Relaxed structures: Eu5Pd2

Films of Eu5Pd2 with (001) faces were cut to different thicknesses. Each has the bulk's composition, and bare surfaces. The in-plane lattice was held at the bulk's, and all atoms relaxed.

Eu5Pd2 (C2/c), spin-polarized, relaxed in r2SCAN:
{"group": "C2/c", "cell": {"a": 16.919, "b": 6.782, "c": 7.798, "beta": 97.28}, "sites": [["Eu", "4e", 0, 0.0808, 0.25], ["Eu", "8f", 0.092, 0.3905, 0.9209], ["Eu", "8f", 0.2184, 0.0775, 0.318], ["Pd", "8f", 0.1085, 0.202, 0.5793]]}

The (001) surface of Eu5Pd2 (C2/c), 3.8 Å film, spin-polarized, relaxed in PBEsol:
7
Lattice="6.5949 0 0 -3.2975 8.2696 0 0 0 15.6019" pbc="T T F"
Eu -1.203 7.676 6.01
Eu 3.696 3.189 7.123
Pd 1.091 1.774 7.512
Eu 2.245 8.028 7.801
Pd -2.206 6.011 8.09
Eu 0.398 4.597 8.479
Eu 2.095 0.109 9.592

The (001) surface of Eu5Pd2 (C2/c), 3.8 Å film, spin-polarized, relaxed in r2SCAN:
7
Lattice="6.7817 0 0 -3.3909 8.4612 0 0 0 15.6019" pbc="T T F"
Eu -1.201 7.879 5.975
Eu 3.694 3.332 7.082
Pd 1.165 1.807 7.545
Eu 2.363 8.214 7.801
Pd -2.226 6.159 8.057
Eu 0.303 4.634 8.52
Eu 2.189 0.087 9.627

The (001) surface of Eu5Pd2 (C2/c), 7.6 Å film, spin-polarized, relaxed in PBEsol:
14
Lattice="6.5949 0 0 -3.2975 8.2696 0 0 0 19.3858" pbc="T T F"
Eu -0.704 7.02 6.507
Pd 1.49 1.596 6.853
Eu 2.763 4.327 7.102
Eu 2.717 8.138 7.888
Eu -0.481 3.274 8.381
Pd -2.054 5.984 8.878
Eu 2.564 1.141 9.372
Eu 0.733 6.161 10.014
Pd 5.352 1.318 10.508
Eu 3.778 4.028 11.005
Eu -2.717 7.433 11.498
Eu 0.535 2.975 12.284
Pd 1.807 5.706 12.533
Eu 4.002 0.282 12.878

The (001) surface of Eu5Pd2 (C2/c), 7.6 Å film, spin-polarized, relaxed in r2SCAN:
14
Lattice="6.7817 0 0 -3.3909 8.4612 0 0 0 19.3858" pbc="T T F"
Eu -0.716 7.216 6.461
Pd 1.522 1.63 6.827
Eu 2.849 4.406 6.999
Eu 2.816 8.314 7.891
Eu -0.472 3.33 8.366
Pd -2.119 6.067 8.82
Eu 2.697 1.181 9.367
Eu 0.694 6.29 10.019
Pd 5.51 1.404 10.565
Eu 3.863 4.141 11.02
Eu -2.816 7.619 11.495
Eu 0.542 3.066 12.387
Pd 1.869 5.841 12.559
Eu 4.107 0.255 12.925

The (001) surface of Eu5Pd2 (C2/c), 11.4 Å film, spin-polarized, relaxed in PBEsol:
21
Lattice="6.5949 0 0 -3.2975 8.2696 0 0 0 23.1697" pbc="T T F"
Eu -0.713 6.991 6.522
Pd 1.458 1.594 6.813
Eu 2.75 4.338 7.173
Eu 2.693 8.102 7.862
Eu -0.493 3.301 8.335
Pd -2.014 6.038 8.937
Eu 2.509 1.109 9.317
Eu 0.713 6.181 10.208
Pd 5.274 1.274 10.353
Eu 3.813 4.022 11.011
Eu -2.785 7.544 11.585
Eu 0.516 2.796 12.158
Pd 1.977 5.544 12.817
Eu 4.011 0.637 12.961
Eu -0.789 5.709 13.853
Pd 1.283 0.78 14.233
Eu 2.805 3.518 14.834
Eu 2.693 6.986 15.308
Eu -0.547 2.48 15.996
Pd -1.84 5.224 16.356
Eu -0.713 8.097 16.648

The (001) surface of Eu5Pd2 (C2/c), 11.4 Å film, spin-polarized, relaxed in r2SCAN:
21
Lattice="6.7817 0 0 -3.3909 8.4612 0 0 0 23.1697" pbc="T T F"
Eu -0.724 7.189 6.407
Pd 1.478 1.628 6.734
Eu 2.847 4.412 7.03
Eu 2.788 8.276 7.818
Eu -0.468 3.378 8.272
Pd -2.061 6.165 8.844
Eu 2.607 1.123 9.264
Eu 0.687 6.32 10.2
Pd 5.43 1.325 10.334
Eu 3.877 4.123 10.945
Eu -2.896 7.719 11.585
Eu 0.486 2.853 12.225
Pd 2.039 5.651 12.836
Eu 4.078 0.656 12.97
Eu -0.784 5.853 13.906
Pd 1.33 0.811 14.325
Eu 2.923 3.598 14.897
Eu 2.788 7.161 15.351
Eu -0.544 2.564 16.14
Pd -1.913 5.348 16.436
Eu -0.724 8.249 16.763
